Crystal record: CdFeO2 (I4122)

CdFeO2 was derived from FeO (Fm-3m) by relaxing it anew from a structure of space group P42/mmc, then replacing 50% of the Fe by Cd in an ordered pattern.

How was it computed?
Structure relaxed by PBE in our DFT code. Also run on that structure: PBE+U (VASP; U = 4.3 eV on Fe d). Relaxed separately: the machine-learned potential PET-OMat-S and r2SCAN (our DFT code).

Computing times, on virtual CPUs of a shared Intel Xeon (Granite Rapids) server
Method | k-points | One run
PBE (our DFT code) | 9×9×9 | 2.2 min on 2 CPUs
PBE+U (VASP) | 9×9×9 | not given
r2SCAN (our DFT code) | 9×9×9 | 2 min on 2 CPUs
PET-OMat-S | n/a | under 1 s on 1 CPU
One run is the wall time to compute the 8-atom cell from scratch, at fixed geometry with those k-points, plus any analysis of its bands, orbitals and charges, which differs between methods.

A machine-learned potential finds that this structure, once disturbed, distorts and gains at least 6 meV per atom. The density of states is a broadened average over interpolated bands, and can be 20% or more from the value at the Fermi level itself. PBE often misses the gap of magnetic compounds like this one. Bulk CdFeO2 was computed with parallel spins. At its relaxed geometry under PBE, the lower of two antiparallel starts ends within 15 meV per magnetic atom, so the true order is left open.

Where are the atoms?
data_CdFeO2
_symmetry_space_group_name_H-M 'I4122'
_symmetry_Int_Tables_number 98
_cell_length_a 4.548
_cell_length_b 4.548
_cell_length_c 10.526
_cell_angle_alpha 90
_cell_angle_beta 90
_cell_angle_gamma 90
loop_
_atom_site_label
_atom_site_fract_x
_atom_site_fract_y
_atom_site_fract_z
O1 0.67 0.25 0.125
Cd1 0 0 0
Fe1 0 0 0.5

What does the calculation predict?
Property | Method and value
Formation energy (eV/atom) | PBE gives −0.906
Spin moment per atom (μB) | PBE gives 0.71, PBE+U gives 1.00, r2SCAN gives 1.00
Volume per atom (Å³) | PBE gives 13.61, PET-OMat-S gives 14.56
Density of states within 0.4 eV of E_F (states/eV per atom) | PBE gives 0.51, PBE+U gives 0.11, r2SCAN gives 0.09

It has no band gap in PBE, and the states at the Fermi level are mainly Fe d.

What is known of its stability?
At 0 K, PET-OMat-S finds it unstable, with imaginary vibration in a supercell of 64 atoms (down to 53i cm⁻¹).